Tetragonal Hf8Al3Ge from first principles

Hf8Al3Ge was modelled from Hf2Ge (I4/mcm) by replacing 75% of the Ge by Al in an ordered pattern.

We optimised the atoms and lattice with plane-wave PBEsol in VASP, keeping the symmetry. For comparison we relaxed it with the machine-learned potential PET-OMat-S.

Computing times, on virtual CPUs of a shared server
Method | k-points | One run
PBEsol (VASP) | 6×5×5 | 3.2 min on 1 CPU
TPSS (VASP) | 6×5×5 | 4.4 min on 2 CPUs
PET-OMat-S | n/a | under 1 s on 1 CPU
One run is the wall time to compute the 12-atom cell from scratch, at fixed geometry with those k-points, plus any analysis of its bands, orbitals and charges, which differs between methods.

The density of states is a broadened average over interpolated bands, and can be 20% or more from the value at the Fermi level itself.

The crystal is tetragonal (P422). Its primitive cell in fractional coordinates:
a, b, c = 5.228, 6.686, 6.686 Å; α, β, γ = 90°, 90°, 90°
Al 0.25 0 0
Al 0.75 0.5 0.5
Al 0.75 0 0
Ge 0.25 0.5 0.5
Hf 0.4992 0.3492 0.1538
Hf 0.0008 0.8462 0.6508
Hf 0.4992 0.8462 0.3492
Hf 0.0008 0.3492 0.8462
Hf 0.0008 0.1538 0.3492
Hf 0.4992 0.6508 0.8462
Hf 0.0008 0.6508 0.1538
Hf 0.4992 0.1538 0.6508

Method | Formation energy (eV/atom) | Volume per atom (Å³) | Bulk modulus (GPa) | Density of states within 0.4 eV of E_F (states/eV per atom)
PBEsol | −0.380 | 19.47 | n/a | 0.84
PET-OMat-S | −0.375 | 20.09 | 114 | n/a

It has no band gap in PBEsol, and the states at the Fermi level are mainly Hf d.

At 0 K, PET-OMat-S finds no imaginary vibration in a supercell of 24 atoms. Its PBEsol energy of mixing from Hf2Ge and Hf2Al in the I4/mcm structure is −9 meV/atom.